Relaxed structures: BaGeO3

Films of BaGeO3 with (001) faces were cut to different thicknesses. Each has the bulk's composition, and bare surfaces. Indices refer to the conventional cell of the ordered crystal (P212121). The in-plane lattice was held at the bulk's, and all atoms relaxed.

The (001) surface of BaGeO3 (P212121), 6.4 Å film, relaxed in r2SCAN (VASP):
10
Lattice="4.6186 0 0 0 5.7385 0 0 0 17.5694" pbc="T T F"
O 1.178 0.501 6.62
Ba 3.59 4.737 7.092
O 1.211 3.425 7.703
Ge 1.493 1.71 7.79
O 3.291 1.631 8.094
O 0.982 1.238 9.475
Ge 3.802 1.159 9.78
O 3.52 5.183 9.866
Ba 1.281 3.87 10.477
O 3.487 2.368 10.949

The (001) surface of BaGeO3 (P212121), 6.4 Å film, relaxed in PBEsol (VASP):
10
Lattice="4.5606 0 0 0 5.7038 0 0 0 17.5694" pbc="T T F"
O 1.161 0.49 6.611
Ba 3.536 4.727 7.11
O 1.193 3.426 7.712
Ge 1.463 1.704 7.783
O 3.275 1.621 8.08
O 0.994 1.231 9.489
Ge 3.744 1.148 9.786
O 3.473 5.13 9.857
Ba 1.256 3.829 10.46
O 3.441 2.362 10.958

The (001) surface of BaGeO3 (P212121), 12.8 Å film, relaxed in r2SCAN (VASP):
20
Lattice="4.6186 0 0 0 5.7385 0 0 0 23.9925" pbc="T T F"
O 1.194 0.499 6.624
Ba 3.58 4.73 7.052
O 1.205 3.439 7.578
Ge 1.488 1.743 7.76
O 3.285 1.699 8.116
O 0.98 1.297 9.459
Ge 3.821 1.137 9.744
O 3.541 5.159 9.804
Ba 1.297 3.931 10.539
O 3.473 2.19 11.068
O 1.145 5.059 12.924
Ba 3.322 1.062 13.454
O 1.078 2.29 14.189
Ge 0.797 4.007 14.248
O 3.638 4.166 14.534
O 1.334 4.568 15.876
Ge 3.131 4.612 16.233
O 3.413 0.57 16.415
Ba 1.039 1.861 16.941
O 3.425 3.368 17.368

The (001) surface of BaGeO3 (P212121), 12.8 Å film, relaxed in PBEsol (VASP):
20
Lattice="4.5606 0 0 0 5.7038 0 0 0 23.9925" pbc="T T F"
O 1.166 0.492 6.627
Ba 3.52 4.723 7.075
O 1.181 3.443 7.594
Ge 1.448 1.74 7.765
O 3.259 1.689 8.114
O 0.983 1.291 9.484
Ge 3.754 1.122 9.761
O 3.487 5.102 9.797
Ba 1.271 3.895 10.535
O 3.415 2.17 11.094
O 1.146 5.022 12.898
Ba 3.289 1.043 13.457
O 1.073 2.25 14.195
Ge 0.807 3.974 14.232
O 3.578 4.143 14.508
O 1.301 4.541 15.879
Ge 3.112 4.592 16.228
O 3.38 0.591 16.398
Ba 1.04 1.871 16.918
O 3.395 3.344 17.366

The (001) surface of BaGeO3 (P212121), 19.3 Å film, relaxed in r2SCAN (VASP):
30
Lattice="4.6186 0 0 0 5.7385 0 0 0 30.4156" pbc="T T F"
O 1.188 0.493 6.604
Ba 3.575 4.725 7.034
O 1.201 3.434 7.558
Ge 1.484 1.738 7.737
O 3.282 1.691 8.09
O 0.977 1.292 9.436
Ge 3.817 1.138 9.72
O 3.533 5.161 9.796
Ba 1.289 3.923 10.528
O 3.471 2.201 11.036
O 1.134 5.057 12.923
Ba 3.344 1.049 13.413
O 1.097 2.266 14.081
Ge 0.814 3.966 14.222
O 3.652 4.091 14.555
O 1.343 4.517 15.861
Ge 3.123 4.641 16.194
O 3.407 0.603 16.334
Ba 1.034 1.82 17.003
O 3.444 3.551 17.492
O 1.162 0.669 19.38
Ba 3.598 4.685 19.888
O 1.224 3.447 20.62
Ge 1.507 1.732 20.695
O 3.286 1.577 20.979
O 0.972 1.178 22.326
Ge 3.793 1.131 22.678
O 3.51 5.174 22.857
Ba 1.265 3.883 23.381
O 3.497 2.377 23.812

The (001) surface of BaGeO3 (P212121), 19.3 Å film, relaxed in PBEsol (VASP):
30
Lattice="4.5606 0 0 0 5.7038 0 0 0 30.4156" pbc="T T F"
O 1.17 0.478 6.622
Ba 3.525 4.709 7.074
O 1.186 3.43 7.594
Ge 1.453 1.726 7.759
O 3.266 1.673 8.103
O 0.989 1.277 9.478
Ge 3.759 1.115 9.753
O 3.489 5.096 9.807
Ba 1.27 3.88 10.539
O 3.422 2.177 11.076
O 1.125 5.019 12.909
Ba 3.303 1.028 13.428
O 1.082 2.225 14.099
Ge 0.812 3.933 14.217
O 3.58 4.065 14.541
O 1.3 4.49 15.875
Ge 3.093 4.623 16.198
O 3.362 0.627 16.317
Ba 1.023 1.823 16.988
O 3.406 3.536 17.506
O 1.142 0.675 19.34
Ba 3.55 4.675 19.877
O 1.208 3.459 20.608
Ge 1.478 1.737 20.663
O 3.269 1.575 20.937
O 0.985 1.179 22.313
Ge 3.734 1.126 22.657
O 3.467 5.126 22.822
Ba 1.245 3.847 23.341
O 3.451 2.374 23.794
